Relaxed structures: Mn3GaC

In Mn3GaC, every Mn atom was replaced by Ni, Y or W. Each began in the structure of Mn3GaC, and the atoms and the lattice relaxed within its symmetry.

Mn3GaC (Pm-3m), spin-polarized, relaxed in PBEsol (VASP):
{"group": "Pm-3m", "cell": {"a": 3.762}, "sites": [["C", "1b", 0.5, 0.5, 0.5], ["Ga", "1a", 0, 0, 0], ["Mn", "3c", 0, 0.5, 0.5]]}

Ni3GaC (Pm-3m), unstable to distortion according to a learned potential, relaxed in PBEsol (VASP):
{"group": "Pm-3m", "cell": {"a": 3.735}, "sites": [["C", "1b", 0.5, 0.5, 0.5], ["Ga", "1a", 0, 0, 0], ["Ni", "3c", 0, 0.5, 0.5]]}

Ni3GaC (Pm-3m), unstable to distortion according to a learned potential, relaxed in PBE (Quantum ESPRESSO):
{"group": "Pm-3m", "cell": {"a": 3.784}, "sites": [["C", "1b", 0.5, 0.5, 0.5], ["Ga", "1a", 0, 0, 0], ["Ni", "3c", 0, 0.5, 0.5]]}

Y3GaC (Pm-3m), unstable to distortion according to a learned potential, relaxed in PBEsol (VASP):
{"group": "Pm-3m", "cell": {"a": 4.806}, "sites": [["C", "1b", 0.5, 0.5, 0.5], ["Ga", "1a", 0, 0, 0], ["Y", "3c", 0, 0.5, 0.5]]}

W3GaC (Pm-3m), unstable to distortion according to a learned potential, relaxed in PBE (Quantum ESPRESSO):
{"group": "Pm-3m", "cell": {"a": 4.155}, "sites": [["C", "1b", 0.5, 0.5, 0.5], ["Ga", "1a", 0, 0, 0], ["W", "3c", 0, 0.5, 0.5]]}

W3GaC (Pm-3m), held on the lattice of Mn3GaC, relaxed in PBEsol (VASP):
{"group": "Pm-3m", "cell": {"a": 3.762}, "sites": [["C", "1b", 0.5, 0.5, 0.5], ["Ga", "1a", 0, 0, 0], ["W", "3c", 0, 0.5, 0.5]]}

W3GaC (Pm-3m), held on the lattice of Mn3GaC, relaxed in PBE (Quantum ESPRESSO):
{"group": "Pm-3m", "cell": {"a": 3.811}, "sites": [["C", "1b", 0.5, 0.5, 0.5], ["Ga", "1a", 0, 0, 0], ["W", "3c", 0, 0.5, 0.5]]}
